Relaxed structures: PdFe

The amount of Mn in PdFe was varied, by putting it in place of one Fe atom in cells of 32, 16 and 8 atoms. In each cell the atoms and the lattice relaxed.

Mn substituting for Fe in PdFe (R-3m), 6.25% Mn, spin-polarized, relaxed in PBE (VASP):
{"group": "R-3m", "cell": {"a": 10.897, "c": 13.04}, "sites": [["Fe", "9d", 0, 0.5, 0.5], ["Fe", "18g", 0, 0.2569, 0.5], ["Fe", "18h", 0.0824, 0.1648, 0.1674], ["Mn", "3b", 0, 0, 0.5], ["Pd", "3a", 0, 0, 0], ["Pd", "9e", 0, 0.5, 0], ["Pd", "18f", 0, 0.2491, 0], ["Pd", "18h", 0.084, 0.168, 0.6653]]}

Mn substituting for Fe in PdFe (R-3m), 12.5% Mn, spin-polarized, relaxed in PBE (VASP):
{"group": "R-3m", "cell": {"a": 5.468, "c": 26.073}, "sites": [["Fe", "3b", 0, 0, 0.5], ["Fe", "9d", 0, 0.5, 0.5], ["Fe", "9e", 0, 0.5, 0], ["Mn", "3a", 0, 0, 0], ["Pd", "6c", 0, 0, 0.2502], ["Pd", "18h", 0.0015, 0.5007, 0.2496]]}

Mn substituting for Fe in PdFe (R-3m), 25% Mn, spin-polarized, relaxed in PBE (VASP):
{"group": "R-3m", "cell": {"a": 5.497, "c": 13.003}, "sites": [["Fe", "9e", 0, 0.5, 0], ["Mn", "3a", 0, 0, 0], ["Pd", "3b", 0, 0, 0.5], ["Pd", "9d", 0, 0.5, 0.5]]}
